Relaxed structures: Sc6Sn2N

In Sc6Sn2N, a fraction x of the Sn atoms was replaced by Ge. Every composition used one cell of 9 atoms with 2 of these sites, and the atoms and the lattice relaxed.

Sc6Sn2N (Fm-3m), relaxed in PBEsol (Quantum ESPRESSO):
{"group": "Fm-3m", "cell": {"a": 8.883}, "sites": [["N", "4a", 0, 0, 0], ["Sc", "24e", 0, 0, 0.2449], ["Sn", "8c", 0.25, 0.25, 0.25]]}

Sc6Sn2N (Fm-3m), relaxed in BEEF-vdW (VASP):
{"group": "Fm-3m", "cell": {"a": 8.998}, "sites": [["N", "4a", 0, 0, 0], ["Sc", "24e", 0, 0, 0.2456], ["Sn", "8c", 0.25, 0.25, 0.25]]}

Sc6SnGeN (F-43m), relaxed in BEEF-vdW (VASP):
{"group": "F-43m", "cell": {"a": 8.877}, "sites": [["Ge", "4d", 0.25, 0.25, 0.75], ["N", "4a", 0, 0, 0], ["Sc", "24f", 0, 0, 0.2468], ["Sn", "4c", 0.25, 0.25, 0.25]]}

Sc6Ge2N (Fm-3m), relaxed in PBEsol (Quantum ESPRESSO):
{"group": "Fm-3m", "cell": {"a": 8.635}, "sites": [["Ge", "8c", 0.25, 0.25, 0.25], ["N", "4a", 0, 0, 0], ["Sc", "24e", 0, 0, 0.2474]]}

Sc6Ge2N (Fm-3m), relaxed in BEEF-vdW (VASP):
{"group": "Fm-3m", "cell": {"a": 8.744}, "sites": [["Ge", "8c", 0.25, 0.25, 0.25], ["N", "4a", 0, 0, 0], ["Sc", "24e", 0, 0, 0.2479]]}
